Relaxed structures: UCu2P2

Films of UCu2P2 with (11-20) faces were cut to different thicknesses. Each has the bulk's composition, and bare surfaces. Indices refer to the conventional cell of the ordered crystal (P-3m1). The in-plane lattice was held at the bulk's, and all atoms relaxed.

UCu2P2 (P-3m1), spin-polarized, relaxed in r2SCAN:
{"group": "P-3m1", "cell": {"a": 3.893, "c": 6.428}, "sites": [["Cu", "2d", "1/3", "2/3", 0.6285], ["P", "2d", "1/3", "2/3", 0.2604], ["U", "1a", 0, 0, 0]]}

The (11-20) surface of UCu2P2 (P-3m1), 3.8 Å film, spin-polarized, relaxed in r2SCAN:
10
Lattice="6.4284 0 0 0 6.7431 0 0 0 14.9223" pbc="T T F"
P 4.827 1.129 6.454
P 1.601 5.614 6.454
U 0 3.372 6.563
Cu 2.488 0.937 6.842
Cu 3.94 5.806 6.842
Cu 3.94 2.434 8.08
Cu 2.488 4.309 8.08
U 0 0 8.359
P 1.601 2.243 8.468
P 4.827 4.5 8.468
